Relaxed structures: CsLuS2

One point defect at a time was put into CsLuS2: S vacancy; Cs vacancy; Lu vacancy. The perfect cell has 32 atoms. Its lattice was held, and the atoms relaxed.

A neutral S vacancy in CsLuS2 (P63/mmc), 32-atom cell, spin-polarized, relaxed in PBEsol (VASP):
{"group": "P3m1", "cell": {"a": 7.898, "c": 15.78}, "sites": [["Cs", "1a", 0, 0, 0.2508], ["Cs", "1c", "2/3", "1/3", 0.7483], ["Cs", "3d", 0.0022, 0.5011, 0.2522], ["Cs", "3d", 0.1663, 0.3325, 0.748], ["Lu", "1b", "1/3", "2/3", 0.5003], ["Lu", "1b", "1/3", "2/3", 0.9987], ["Lu", "3d", 0.3334, 0.1667, 0.5002], ["Lu", "3d", 0.3433, 0.1717, 0.0024], ["S", "1a", 0, 0, 0.5911], ["S", "1c", "2/3", "1/3", 0.0919], ["S", "1c", "2/3", "1/3", 0.4097], ["S", "3d", 0.0004, 0.5002, 0.591], ["S", "3d", 0.1647, 0.3294, 0.0871], ["S", "3d", 0.1665, 0.333, 0.4098], ["S", "3d", 0.5011, 0.0021, 0.9091]]}

A neutral Cs vacancy in CsLuS2 (P63/mmc), 32-atom cell, relaxed in PBEsol (VASP):
{"group": "P-6m2", "cell": {"a": 7.898, "c": 15.78}, "sites": [["Cs", "1f", "2/3", "1/3", 0.5], ["Cs", "3j", 0.0012, 0.5006, 0], ["Cs", "3k", 0.1667, 0.3333, 0.5], ["Lu", "2h", "1/3", "2/3", 0.2506], ["Lu", "6n", 0.3318, 0.1659, 0.2492], ["S", "2g", 0, 0, 0.3412], ["S", "2i", "2/3", "1/3", 0.1611], ["S", "6n", 0.1673, 0.3346, 0.162], ["S", "6n", 0.5007, 0.0014, 0.3414]]}

A neutral Lu vacancy in CsLuS2 (P63/mmc), 32-atom cell, spin-polarized, relaxed in PBEsol (VASP):
{"group": "P-3m1", "cell": {"a": 7.898, "c": 15.78}, "sites": [["Cs", "2d", "1/3", "2/3", 0.7579], ["Cs", "6i", 0.1655, 0.3311, 0.2525], ["Lu", "1a", 0, 0, 0], ["Lu", "3e", 0, 0.5, 0], ["Lu", "3f", 0, 0.5, 0.5], ["S", "2d", "1/3", "2/3", 0.0908], ["S", "2d", "1/3", "2/3", 0.408], ["S", "6i", 0.1662, 0.3324, 0.9102], ["S", "6i", 0.1787, 0.3574, 0.5924]]}
